Relaxed structures: ScHfCo4

In ScHfCo4, every Hf atom was replaced by Ti or Zr. Each began in the structure of ScHfCo4, and the atoms and the lattice relaxed within its symmetry.

ScHfCo4 (F-43m), relaxed in WC (GPAW):
{"group": "F-43m", "cell": {"a": 6.774}, "sites": [["Co", "16e", 0.1252, 0.1252, 0.6252], ["Hf", "4c", 0.25, 0.25, 0.25], ["Sc", "4a", 0, 0, 0]]}

ScHfCo4 (F-43m), relaxed in SCAN+rVV10 (VASP):
{"group": "F-43m", "cell": {"a": 6.735}, "sites": [["Co", "16e", 0.1252, 0.1252, 0.6252], ["Hf", "4c", 0.25, 0.25, 0.25], ["Sc", "4a", 0, 0, 0]]}

ScHfCo4 (F-43m), relaxed in r2SCAN+rVV10 (our DFT code):
{"group": "F-43m", "cell": {"a": 6.762}, "sites": [["Co", "16e", 0.1252, 0.1252, 0.6252], ["Hf", "4c", 0.25, 0.25, 0.25], ["Sc", "4a", 0, 0, 0]]}

ScTiCo4 (F-43m), relaxed in r2SCAN (our DFT code):
{"group": "F-43m", "cell": {"a": 6.677}, "sites": [["Co", "16e", 0.1249, 0.1249, 0.6249], ["Sc", "4a", 0, 0, 0], ["Ti", "4c", 0.25, 0.25, 0.25]]}

ScTiCo4 (F-43m), relaxed in WC (GPAW):
{"group": "F-43m", "cell": {"a": 6.668}, "sites": [["Co", "16e", 0.1249, 0.1249, 0.6249], ["Sc", "4a", 0, 0, 0], ["Ti", "4c", 0.25, 0.25, 0.25]]}

ScTiCo4 (F-43m), relaxed in SCAN+rVV10 (VASP):
{"group": "F-43m", "cell": {"a": 6.647}, "sites": [["Co", "16e", 0.1249, 0.1249, 0.6249], ["Sc", "4a", 0, 0, 0], ["Ti", "4c", 0.25, 0.25, 0.25]]}

ScTiCo4 (F-43m), relaxed in r2SCAN+rVV10 (our DFT code):
{"group": "F-43m", "cell": {"a": 6.658}, "sites": [["Co", "16e", 0.1249, 0.1249, 0.6249], ["Sc", "4a", 0, 0, 0], ["Ti", "4c", 0.25, 0.25, 0.25]]}

ScZrCo4 (F-43m), relaxed in r2SCAN (our DFT code):
{"group": "F-43m", "cell": {"a": 6.806}, "sites": [["Co", "16e", 0.1255, 0.1255, 0.6255], ["Sc", "4a", 0, 0, 0], ["Zr", "4c", 0.25, 0.25, 0.25]]}

ScZrCo4 (F-43m), relaxed in WC (GPAW):
{"group": "F-43m", "cell": {"a": 6.79}, "sites": [["Co", "16e", 0.1254, 0.1254, 0.6254], ["Sc", "4a", 0, 0, 0], ["Zr", "4c", 0.25, 0.25, 0.25]]}

ScZrCo4 (F-43m), relaxed in SCAN+rVV10 (VASP):
{"group": "F-43m", "cell": {"a": 6.771}, "sites": [["Co", "16e", 0.1255, 0.1255, 0.6255], ["Sc", "4a", 0, 0, 0], ["Zr", "4c", 0.25, 0.25, 0.25]]}

ScZrCo4 (F-43m), relaxed in r2SCAN+rVV10 (our DFT code):
{"group": "F-43m", "cell": {"a": 6.786}, "sites": [["Co", "16e", 0.1255, 0.1255, 0.6255], ["Sc", "4a", 0, 0, 0], ["Zr", "4c", 0.25, 0.25, 0.25]]}

ScTiCo4 (F-43m), held on the lattice of ScHfCo4, spin-polarized, relaxed in r2SCAN (our DFT code) (doubtful):
{"group": "F-43m", "cell": {"a": 6.783}, "sites": [["Co", "16e", 0.125, 0.125, 0.625], ["Sc", "4a", 0, 0, 0], ["Ti", "4c", 0.25, 0.25, 0.25]]}

ScTiCo4 (F-43m), held on the lattice of ScHfCo4, spin-polarized, relaxed in PBEsol (our DFT code):
{"group": "F-43m", "cell": {"a": 6.751}, "sites": [["Co", "16e", 0.125, 0.125, 0.625], ["Sc", "4a", 0, 0, 0], ["Ti", "4c", 0.25, 0.25, 0.25]]}

ScTiCo4 (F-43m), held on the lattice of ScHfCo4, spin-polarized, relaxed in WC (GPAW):
{"group": "F-43m", "cell": {"a": 6.774}, "sites": [["Co", "16e", 0.125, 0.125, 0.625], ["Sc", "4a", 0, 0, 0], ["Ti", "4c", 0.25, 0.25, 0.25]]}

ScTiCo4 (F-43m), held on the lattice of ScHfCo4, spin-polarized, relaxed in SCAN+rVV10 (VASP) (doubtful):
{"group": "F-43m", "cell": {"a": 6.735}, "sites": [["Co", "16e", 0.1249, 0.1249, 0.6249], ["Sc", "4a", 0, 0, 0], ["Ti", "4c", 0.25, 0.25, 0.25]]}

ScTiCo4 (F-43m), held on the lattice of ScHfCo4, spin-polarized, relaxed in r2SCAN+rVV10 (our DFT code) (doubtful):
{"group": "F-43m", "cell": {"a": 6.762}, "sites": [["Co", "16e", 0.125, 0.125, 0.625], ["Sc", "4a", 0, 0, 0], ["Ti", "4c", 0.25, 0.25, 0.25]]}
